Crystal record: Ir4P5N3 (P1)

Ir4P5N3 was modelled from IrN2 (P21/c) by replacing 62.5% of the N by P in an ordered pattern.

VASP relaxed the cell in HSE06, with PBE PAW potentials (N, P, Ir), a 520 eV cutoff, Gaussian smearing of 0.02 eV, 25% exact exchange screened at 0.2 1/Å, and energies, forces and stresses corrected to twice the k-points along each axis by r2SCAN's change. A copy was also relaxed with r2SCAN (VASP).

Computing times, on virtual CPUs of a shared Intel Xeon server
Method | k-points | One run
HSE06 (VASP) | 3×3×3 | 8.9 min on 16 CPUs
r2SCAN (VASP) | 6×5×5 | 4.6 min on 2 CPUs
TPSS (VASP) | 6×5×5 | 7.5 min on 2 CPUs
CAM-B3LYP (VASP) | 3×3×3 | 5.4 min on 16 CPUs
One run is the wall time to compute the 12-atom cell from scratch, at fixed geometry with those k-points, plus any analysis of its bands, orbitals and charges, which differs between methods. Semilocal runs correct the energies, forces and stresses of HSE06 (VASP) for a coarse k-mesh, and a single run's time leaves them out.

Spin-orbit coupling is left out of the properties listed below, though the crystal holds Ir. The formation energy's elemental references include orthorhombic P. The HSE06 k-mesh is coarse, which can put its gap about 0.05 eV off.

Property | HSE06 | r2SCAN
Band gap (eV) | 0.88 | 0.28
Formation energy (eV/atom) | −0.330 | −0.325
Volume per atom (Å³) | 12.74 | 13.00

In HSE06 the gap is indirect; the conduction edge is mainly Ir d. CAM-B3LYP typically makes a semiconductor's gap 2.5 eV too wide. The hybrid CAM-B3LYP in the program VASP disagrees on the band gap, giving 3.61 eV. Local-orbital LDA in the program SIESTA disagrees on the formation energy, giving −0.490 eV/atom.

At 0 K, the machine-learned potential SevenNet-l3i5 finds no imaginary vibration in a supercell of 24 atoms. Its HSE06 energy of mixing from IrN2 and IrP2 in the P21/c structure is +112 meV/atom.

The crystal is triclinic (P1). Its primitive cell in extended XYZ format, in Å:
12
Lattice="5.3566 0.0499 -0.0794 0.051 5.4914 -0.0338 -1.7694 -0.0472 5.2257" pbc="T T T"
P 0.513 3.278 1.505
P 3.234 2.081 3.52
P 3.989 0.578 0.998
P -0.352 4.926 4.11
P 2.014 3.402 4.507
N 0.637 0.503 3.321
N 3 5.006 1.796
N 1.531 2.21 0.698
Ir 0.024 2.705 3.659
Ir 3.592 2.774 1.438
Ir 2.689 0.005 4.041
Ir 0.907 0.006 1.115